Magnetic moments of Cs3FeF5 (P4/mbm)

The starting structure is that of CsRb2PdF5 (P4/mbm), with Pd replaced by Fe, and Rb replaced by Cs.

VASP relaxed the atoms and the lattice in PBE+U, with PBE PAW potentials (F, Fe_pv, Cs_sv), a 520 eV cutoff, Gaussian smearing of 0.05 eV, U = 5.3 eV on Fe d and 3×3×3 k-points along the computed cell's own vectors. r2SCAN was run once at that geometry, with no U, from the same starting spins. The spins are collinear and spin–orbit coupling is left out, so no moment has an orbital part. An atom's moment is the part within a sphere round it, so the atoms' moments needn't add up to the cell's. In a test, such moments on V to Ni lay typically 0.2 to 0.4 μB from measured ordered moments. In a test, a search of spin orders like the one below ended with antiparallel spins for three in four known antiferromagnets, and with parallel ones for seven in eight ferromagnets.

Computing times, on virtual CPUs of a shared Intel Xeon server
Method | k-points | Work | Runs | Total CPU time
PBE+U (VASP) | 3×3×3 | 1 cell of 18 atoms, relaxed | 3 | 47 min
r2SCAN (VASP) | 3×3×3 | 1 cell of 18 atoms, fixed geometry | 1 | 34 min
A total includes any relaxation, mostly from another method's geometry, and further runs for band edges, spin states, other properties or references, whose cells and meshes can differ.

A machine-learned potential finds that the relaxed structure, once disturbed, distorts and gains about 16 meV per atom or more. The PBE+U formation energy is against the pure elements, each relaxed by the same method but with no U on Fe. It includes the fitted corrections of Wang et al. (2021) that the Materials Project uses: −0.462 eV for each F and −2.256 eV for each Fe. In a test on known compounds, such values lay typically 0.05 eV per atom from measured enthalpies, and over 0.18 in one case of ten. It doesn't show whether the crystal is stable against other compounds.

The crystal is tetragonal, P4/mbm (No. 127), with a = 8.010 Å, c = 6.852 Å. These and the sites are of the conventional cell, and the computed one has 18 atoms.

Element | Site | Position | Spin moment in PBE+U (μB) | Spin moment in r2SCAN (μB)
F | 8k | 0.3761, 0.1239, 0.2001 | 0.04 | 0.07
F | 2b | 0, 0, 1/2 | 0.00 | 0.00
Fe | 2d | 0, 1/2, 0 | 3.77 | 3.70
Cs | 4h | 0.1798, 0.3202, 1/2 | 0.00 | 0.00
Cs | 2a | 0, 0, 0 | 0.00 | 0.00

Property | Method and value
Net spin moment of the 18-atom cell | PBE+U gives 8.00 μB, r2SCAN gives 8.00 μB
Formation energy | PBE+U gives −2.787 eV/atom
Volume | PBE+U gives 24.42 Å³ per atom

In PBE+U the state given has parallel spins, and a gap at the computed k-points. Its spins started with sizes of 5 μB on Fe. The crystal was first relaxed from a start with parallel spins, and one other pattern of signs was then tried at that geometry. The first state is the one given. The other had antiparallel spins that cancel, and lay within 1 meV per atom of Fe of it, above or below. So small a difference leaves the true order open. The relaxation kept the symmetry of the atoms and their starting spins. Any distortions of under 0.02 Å were then averaged out.